Relaxed structures: LiAgCl2

In LiAgCl2, every Ag atom was replaced by Cu, In or Au. Each began in the structure of LiAgCl2, and the atoms and the lattice relaxed within its symmetry.

LiAgCl2 (P4/mmm), unstable to distortion according to a learned potential, relaxed in PBEsol (VASP):
{"group": "P4/mmm", "cell": {"a": 3.269, "c": 6.63}, "sites": [["Ag", "1a", 0, 0, 0], ["Cl", "2h", 0.5, 0.5, 0.26], ["Li", "1b", 0, 0, 0.5]]}

LiInCl2 (P4/mmm), held on the lattice of LiAgCl2, relaxed in PBEsol (VASP):
{"group": "P4/mmm", "cell": {"a": 3.269, "c": 6.63}, "sites": [["Cl", "2h", 0.5, 0.5, 0.2856], ["In", "1a", 0, 0, 0], ["Li", "1b", 0, 0, 0.5]]}
